Tetragonal Zn4SiGeSe8 from first principles

This crystal was derived from Zn2SiO4 (I-42d) by replacing O by Se, then replacing 50% of the Si by Ge in an ordered pattern.

VASP relaxed the cell in HSE06, with PBE PAW potentials (Si, Zn, Ge_d, Se), a 500 eV cutoff, Gaussian smearing of 0.02 eV, 25% exact exchange screened at 0.2 1/Å, and energies, forces and stresses corrected to twice the k-points along each axis by r2SCAN's change. A copy was also relaxed with r2SCAN (VASP) and the machine-learned potential PET-OMAD-S.

Computing times, on virtual CPUs of a shared Intel Xeon server
Method | k-points | One run
HSE06 (VASP) | 2×2×2 | 6.4 min on 4 CPUs
r2SCAN (VASP) | 5×5×5 | 4.4 min on 8 CPUs
sX-LDA (VASP) | 2×2×2 | 5.4 min on 12 CPUs
PET-OMAD-S | n/a | under 1 s on 1 CPU
One run is the wall time to compute the 14-atom cell from scratch, at fixed geometry with those k-points, plus any analysis of its bands, orbitals and charges, which differs between methods. Semilocal runs correct the energies, forces and stresses of HSE06 (VASP) and sX-LDA (VASP) for a coarse k-mesh, and a single run's time leaves them out.

The HSE06 k-mesh is coarse, which can put its gap about 0.05 eV off.

Band gap (eV): HSE06 gives 1.80, r2SCAN gives 1.11
Formation energy (eV/atom): HSE06 gives −0.550, r2SCAN gives −0.537, PET-OMAD-S gives −0.412
Volume per atom (Å³): HSE06 gives 23.81, r2SCAN gives 23.57, PET-OMAD-S gives 22.93
Bulk modulus (GPa): PET-OMAD-S gives 49
Harmonic-mean electron mass (m_e): r2SCAN gives 0.409

In HSE06 the gap is nearly direct; the conduction edge is mainly Se p and Ge s.

At 0 K, PET-OMAD-S finds no imaginary vibration at the zone centre.

The crystal is tetragonal (I-4). Its primitive cell in extended XYZ format, in Å:
14
Lattice="-4.4127 4.4127 4.2801 4.4127 -4.4127 4.2801 4.4127 4.4127 -4.2801" pbc="T T T"
Se 6.802 -0.066 1.069
Se 4.347 -2.389 3.211
Se 2.023 0.066 1.069
Se 4.478 2.389 3.211
Se 2.083 4.339 1.024
Se 4.486 2.083 -1.024
Se 2.329 0.073 5.304
Se -0.073 2.329 3.256
Ge 0 4.413 2.14
Si 0 0 0
Zn 2.202 2.977 -1.089
Zn -1.436 2.21 5.369
Zn 2.21 1.436 3.191
Zn 5.848 2.202 1.089